Relaxed structures: Sc2AlN3

A uniaxial stress strained Sc2AlN3 along [11-20]. Positive strain is tensile. Indices refer to the conventional cell of the ordered crystal (P-3m1). On the cubic axes of the simpler crystal in which Al and Sc aren't told apart, [11-20] is of the type <110>. The atoms and the rest of the lattice relaxed, so that the only stress is the imposed one.

Sc2AlN3 (P-3m1), relaxed in PBEsol (VASP):
{"group": "P-3m1", "cell": {"a": 3.078, "c": 14.971}, "sites": [["Al", "2d", "1/3", "2/3", 0.8373], ["N", "2c", 0, 0, 0.2378], ["N", "2d", "1/3", "2/3", 0.0874], ["N", "2d", "1/3", "2/3", 0.5874], ["Sc", "1a", 0, 0, 0], ["Sc", "1b", 0, 0, 0.5], ["Sc", "2d", "1/3", "2/3", 0.3251]]}

Sc2AlN3 (P-3m1), -1% uniaxial strain along [11-20], relaxed in PBEsol (VASP):
{"group": "C2/m", "cell": {"a": 5.347, "b": 3.047, "c": 14.994, "beta": 90.21}, "sites": [["Al", "4i", 0.168, 0.5, 0.8373], ["N", "4i", 0.0031, 0, 0.7622], ["N", "4i", 0.1675, 0.5, 0.0875], ["N", "4i", 0.1678, 0.5, 0.5874], ["Sc", "2a", 0, 0, 0], ["Sc", "2c", 0, 0, 0.5], ["Sc", "4i", 0.1645, 0.5, 0.3251]]}

Sc2AlN3 (P-3m1), +1% uniaxial strain along [11-20], relaxed in PBEsol (VASP):
{"group": "C2/m", "cell": {"a": 5.317, "b": 3.109, "c": 14.95, "beta": 90.2}, "sites": [["Al", "4i", 0.1655, 0, 0.1628], ["N", "4i", 0.003, 0.5, 0.7621], ["N", "4i", 0.1656, 0, 0.4126], ["N", "4i", 0.1659, 0, 0.9126], ["Sc", "2b", 0, 0.5, 0], ["Sc", "2d", 0, 0.5, 0.5], ["Sc", "4i", 0.1688, 0, 0.6748]]}

Sc2AlN3 (P-3m1), +2% uniaxial strain along [11-20], relaxed in PBEsol (VASP):
{"group": "C2/m", "cell": {"a": 5.303, "b": 3.14, "c": 14.931, "beta": 90.41}, "sites": [["Al", "4i", 0.1644, 0, 0.1628], ["N", "4i", 0.0059, 0.5, 0.762], ["N", "4i", 0.1645, 0, 0.4127], ["N", "4i", 0.1651, 0, 0.9127], ["Sc", "2b", 0, 0.5, 0], ["Sc", "2d", 0, 0.5, 0.5], ["Sc", "4i", 0.1708, 0, 0.6748]]}

Sc2AlN3 (P-3m1), +2% uniaxial strain along [11-20], other dimensions held, relaxed in PBEsol (VASP):
{"group": "C2/m", "cell": {"a": 5.331, "b": 3.14, "c": 14.971, "beta": 90.0}, "sites": [["Al", "4i", 0.1651, 0, 0.1628], ["N", "4i", 0.004, 0.5, 0.7619], ["N", "4i", 0.1652, 0, 0.4127], ["N", "4i", 0.1656, 0, 0.9127], ["Sc", "2b", 0, 0.5, 0], ["Sc", "2d", 0, 0.5, 0.5], ["Sc", "4i", 0.1694, 0, 0.6748]]}
